Crystal record: Ca2Pb3Bi2O2 (P-4m2)

Ca2Pb3Bi2O2 was built from Sr5Bi2O2 (P4/mmm) by replacing 40% of the Sr by Ca in an ordered pattern, then replacing Sr by Pb.

We optimised the atoms and lattice with plane-wave r2SCAN in our DFT code, keeping the symmetry. For comparison we relaxed it with PBEsol (our DFT code), the machine-learned potential MACE-MPA-0 and the hybrid HSE06 (our DFT code).

Computing times, on virtual CPUs of a shared AMD EPYC server
Method | k-points | One run
r2SCAN (our DFT code) | 7×7×3 | 56 s on 1 CPU
r2SCAN (VASP) | 7×7×3 | not given
PBEsol (our DFT code) | 7×7×3 | 32 s on 1 CPU
r2SCAN+D3(BJ) (VASP) | 7×7×3 | not given
HSE06 (our DFT code) | 7×7×3 | 57 s on 6 CPUs
HSE12s (our DFT code) | 7×7×3 | 54 s on 6 CPUs
MACE-MPA-0 | n/a | under 1 s on 1 CPU
One run is the wall time to compute the 9-atom cell from scratch, at fixed geometry with those k-points, plus any analysis of its bands, orbitals and charges, which differs between methods.

The density of states is a broadened average over interpolated bands, and can be 20% or more from the value at the Fermi level itself.

Tetragonal, P-4m2 (No. 115), with a = 4.832 Å, c = 10.135 Å
O 2e (0, 0, 0.2492)
Pb 1a (0, 0, 0), 2g (1/2, 0, 0.2921)
Ca 2g (0, 1/2, 0.2587)
Bi 1b (1/2, 1/2, 0), 1c (1/2, 1/2, 1/2)

Property | r2SCAN | PBEsol | MACE-MPA-0 | HSE06
Formation energy (eV/atom) | −1.031 | −0.948 | −0.988 | −0.906
Volume per atom (Å³) | 26.30 | 25.61 | 26.66 | 26.22
Bulk modulus (GPa) | n/a | 53 | n/a | n/a
Density of states at E_F (states/eV per atom) | 0.04 | 0.08 | n/a | n/a
Shear modulus (GPa) | n/a | 19 | n/a | n/a
Debye temperature from elasticity (K) | n/a | 173 | n/a | n/a
Highest phonon at Γ (cm⁻¹) | 318 | 310 | 287 | 323

It has no band gap in r2SCAN.

At 0 K, r2SCAN finds no imaginary vibration at the zone centre, though HSE06 finds it unstable, with imaginary vibration at the zone centre (down to 75i cm⁻¹).